Relaxed structures: Ca2IrInN

In Ca2IrInN, one In atom in 6 was replaced by Al or Ge. All runs used one cell of 30 atoms, in which the atoms and the lattice relaxed.

Ca2IrInN (P4/mmm), relaxed in r2SCAN+SOC:
{"group": "P4/mmm", "cell": {"a": 5.12, "c": 3.798}, "sites": [["Ca", "2e", 0, 0.5, 0.5], ["In", "1c", 0.5, 0.5, 0], ["Ir", "1a", 0, 0, 0], ["N", "1b", 0, 0, 0.5]]}

Ca2IrInN (P4/mmm), relaxed in HISS:
{"group": "P4/mmm", "cell": {"a": 5.162, "c": 3.75}, "sites": [["Ca", "2e", 0, 0.5, 0.5], ["In", "1c", 0.5, 0.5, 0], ["Ir", "1a", 0, 0, 0], ["N", "1b", 0, 0, 0.5]]}

Al substituting for In in Ca2IrInN (P4/mmm), 1 in 6, relaxed in r2SCAN:
{"group": "I4/mmm", "cell": {"a": 7.22, "c": 22.778}, "sites": [["Al", "2b", 0, 0, 0.5], ["Ca", "8f", 0.25, 0.25, 0.25], ["Ca", "16m", 0.2482, 0.2482, 0.4176], ["In", "2a", 0, 0, 0], ["In", "4e", 0, 0, 0.1657], ["In", "4e", 0, 0, 0.3338], ["Ir", "4c", 0, 0.5, 0], ["Ir", "8g", 0, 0.5, 0.1666], ["N", "4d", 0, 0.5, 0.25], ["N", "8g", 0, 0.5, 0.0834]]}

Al substituting for In in Ca2IrInN (P4/mmm), 1 in 6, relaxed in PBEsol:
{"group": "I4/mmm", "cell": {"a": 7.119, "c": 22.744}, "sites": [["Al", "2b", 0, 0, 0.5], ["Ca", "8f", 0.25, 0.25, 0.25], ["Ca", "16m", 0.2482, 0.2482, 0.4176], ["In", "2a", 0, 0, 0], ["In", "4e", 0, 0, 0.1657], ["In", "4e", 0, 0, 0.3337], ["Ir", "4c", 0, 0.5, 0], ["Ir", "8g", 0, 0.5, 0.1666], ["N", "4d", 0, 0.5, 0.25], ["N", "8g", 0, 0.5, 0.0834]]}

Al substituting for In in Ca2IrInN (P4/mmm), 1 in 6, relaxed in r2SCAN+SOC:
{"group": "I4/mmm", "cell": {"a": 7.22, "c": 22.778}, "sites": [["Al", "2b", 0, 0, 0.5], ["Ca", "8f", 0.25, 0.25, 0.25], ["Ca", "16m", 0.2483, 0.2483, 0.4176], ["In", "2a", 0, 0, 0], ["In", "4e", 0, 0, 0.1657], ["In", "4e", 0, 0, 0.3338], ["Ir", "4c", 0, 0.5, 0], ["Ir", "8g", 0, 0.5, 0.1666], ["N", "4d", 0, 0.5, 0.25], ["N", "8g", 0, 0.5, 0.0834]]}

Al substituting for In in Ca2IrInN (P4/mmm), 1 in 6, relaxed in HSE06:
{"group": "I4/mmm", "cell": {"a": 7.265, "c": 22.622}, "sites": [["Al", "2b", 0, 0, 0.5], ["Ca", "8f", 0.25, 0.25, 0.25], ["Ca", "16m", 0.248, 0.248, 0.4177], ["In", "2a", 0, 0, 0], ["In", "4e", 0, 0, 0.1656], ["In", "4e", 0, 0, 0.3337], ["Ir", "4c", 0, 0.5, 0], ["Ir", "8g", 0, 0.5, 0.1666], ["N", "4d", 0, 0.5, 0.25], ["N", "8g", 0, 0.5, 0.0834]]}

Al substituting for In in Ca2IrInN (P4/mmm), 1 in 6, relaxed in HISS:
{"group": "I4/mmm", "cell": {"a": 7.276, "c": 22.496}, "sites": [["Al", "2b", 0, 0, 0.5], ["Ca", "8f", 0.25, 0.25, 0.25], ["Ca", "16m", 0.2481, 0.2481, 0.4176], ["In", "2a", 0, 0, 0], ["In", "4e", 0, 0, 0.1656], ["In", "4e", 0, 0, 0.3337], ["Ir", "4c", 0, 0.5, 0], ["Ir", "8g", 0, 0.5, 0.1666], ["N", "4d", 0, 0.5, 0.25], ["N", "8g", 0, 0.5, 0.0834]]}

Ge substituting for In in Ca2IrInN (P4/mmm), 1 in 6, relaxed in r2SCAN:
{"group": "I4/mmm", "cell": {"a": 7.216, "c": 22.766}, "sites": [["Ca", "8f", 0.25, 0.25, 0.25], ["Ca", "16m", 0.2441, 0.2441, 0.4191], ["Ge", "2b", 0, 0, 0.5], ["In", "2a", 0, 0, 0], ["In", "4e", 0, 0, 0.1645], ["In", "4e", 0, 0, 0.3318], ["Ir", "4c", 0, 0.5, 0], ["Ir", "8g", 0, 0.5, 0.1666], ["N", "4d", 0, 0.5, 0.25], ["N", "8g", 0, 0.5, 0.0833]]}

Ge substituting for In in Ca2IrInN (P4/mmm), 1 in 6, relaxed in PBEsol:
{"group": "I4/mmm", "cell": {"a": 7.109, "c": 22.748}, "sites": [["Ca", "8f", 0.25, 0.25, 0.25], ["Ca", "16m", 0.2446, 0.2446, 0.4188], ["Ge", "2b", 0, 0, 0.5], ["In", "2a", 0, 0, 0], ["In", "4e", 0, 0, 0.1647], ["In", "4e", 0, 0, 0.332], ["Ir", "4c", 0, 0.5, 0], ["Ir", "8g", 0, 0.5, 0.1666], ["N", "4d", 0, 0.5, 0.25], ["N", "8g", 0, 0.5, 0.0834]]}

Ge substituting for In in Ca2IrInN (P4/mmm), 1 in 6, relaxed in r2SCAN+SOC:
{"group": "I4/mmm", "cell": {"a": 7.217, "c": 22.762}, "sites": [["Ca", "8f", 0.25, 0.25, 0.25], ["Ca", "16m", 0.2441, 0.2441, 0.4191], ["Ge", "2b", 0, 0, 0.5], ["In", "2a", 0, 0, 0], ["In", "4e", 0, 0, 0.1645], ["In", "4e", 0, 0, 0.3317], ["Ir", "4c", 0, 0.5, 0], ["Ir", "8g", 0, 0.5, 0.1666], ["N", "4d", 0, 0.5, 0.25], ["N", "8g", 0, 0.5, 0.0833]]}

Ge substituting for In in Ca2IrInN (P4/mmm), 1 in 6, relaxed in HSE06:
{"group": "I4/mmm", "cell": {"a": 7.277, "c": 22.583}, "sites": [["Ca", "8f", 0.25, 0.25, 0.25], ["Ca", "16m", 0.2439, 0.2439, 0.4193], ["Ge", "2b", 0, 0, 0.5], ["In", "2a", 0, 0, 0], ["In", "4e", 0, 0, 0.1641], ["In", "4e", 0, 0, 0.332], ["Ir", "4c", 0, 0.5, 0], ["Ir", "8g", 0, 0.5, 0.1666], ["N", "4d", 0, 0.5, 0.25], ["N", "8g", 0, 0.5, 0.0833]]}

Ge substituting for In in Ca2IrInN (P4/mmm), 1 in 6, relaxed in HISS:
{"group": "I4/mmm", "cell": {"a": 7.311, "c": 22.413}, "sites": [["Ca", "8f", 0.25, 0.25, 0.25], ["Ca", "16m", 0.2431, 0.2431, 0.4199], ["Ge", "2b", 0, 0, 0.5], ["In", "2a", 0, 0, 0], ["In", "4e", 0, 0, 0.1635], ["In", "4e", 0, 0, 0.3324], ["Ir", "4c", 0, 0.5, 0], ["Ir", "8g", 0, 0.5, 0.1666], ["N", "4d", 0, 0.5, 0.25], ["N", "8g", 0, 0.5, 0.0831]]}
